Crystal record: Hf2Zr2NbN5 (I4/mmm)

The starting structure is that of HfN (Fm-3m), with 2/5 of the Hf replaced by Zr and 1/5 of the Hf replaced by Nb in one ordered arrangement.

Structure relaxed by PBE in the program VASP. Relaxed separately: the machine-learned potential PET-OMat-S.

Computing times, on virtual CPUs of a shared server
Method | k-points | One run
PBE (VASP) | 10×10×10 | 5.6 min on 2 CPUs
r2SCAN (VASP) | 10×10×10 | 2.6 min on 6 CPUs
PET-OMat-S | n/a | under 1 s on 1 CPU
One run is the wall time to compute the 10-atom cell from scratch, at fixed geometry with those k-points, plus any analysis of its bands, orbitals and charges, which differs between methods.

A machine-learned potential finds that this structure, once disturbed, distorts and gains at least 5 meV per atom. The density of states is a broadened average over interpolated bands, and can be 20% or more from the value at the Fermi level itself.

Method | Formation energy (eV/atom) | Volume per atom (Å³) | Bulk modulus (GPa) | Density of states at E_F (states/eV per atom)
PBE | −1.614 | 11.68 | n/a | 0.31
PET-OMat-S | −1.647 | 11.74 | 258 | n/a

It has no band gap in PBE, and the states at the Fermi level are mainly Zr d, Nb d and Hf d.

At 0 K, PET-OMat-S finds it unstable, with imaginary vibration in a supercell of 40 atoms (down to 141i cm⁻¹).

The crystal is tetragonal, I4/mmm (No. 139), with a = 3.202 Å, c = 22.791 Å. Its sites are N 4e (0, 0, 0.4002), 2a (0, 0, 0), 4e (0, 0, 0.1964); Zr 4e (0, 0, 0.2991); Nb 2b (0, 0, 1/2); Hf 4e (0, 0, 0.0964).